Relaxed structures: SnGeO4

One point defect at a time was put into SnGeO4: O vacancy (next to 2 Ge and 1 Sn); Ge vacancy; Ge-on-Sn antisite. The perfect cell has 24 atoms. Its lattice was held, and the atoms relaxed.

A neutral Ge vacancy in SnGeO4 (Pnc2), 24-atom cell, spin-polarized, relaxed in PBEsol (VASP):
23
Lattice="-5.0162 4.567 0 5.0162 4.567 0 0 -4.567 -5.5505" pbc="T T T"
O -1.689 1.057 -4.96
O 1.689 3.51 -4.96
O 1.638 -1.405 -4.864
O 3.378 1.405 -4.864
Sn 0.143 -0.061 -4.67
Sn -0.143 4.628 -4.67
Ge -2.485 2.182 -3.65
Ge 2.485 2.385 -3.65
O 0.977 1.265 -3.444
O -0.977 3.302 -3.444
O -0.91 -1.19 -3.32
O -4.106 1.19 -3.32
O -1.696 1.186 -2.273
O 1.696 3.381 -2.273
O 3.237 1.234 -2.107
O -3.237 3.333 -2.107
Sn 0 2.284 -1.911
Sn 0 6.851 -1.76
Ge -2.508 4.567 -0.861
O 0.874 0.92 -0.695
O -0.874 3.647 -0.695
O 3.983 3.551 -0.597
O 1.033 5.583 -0.597
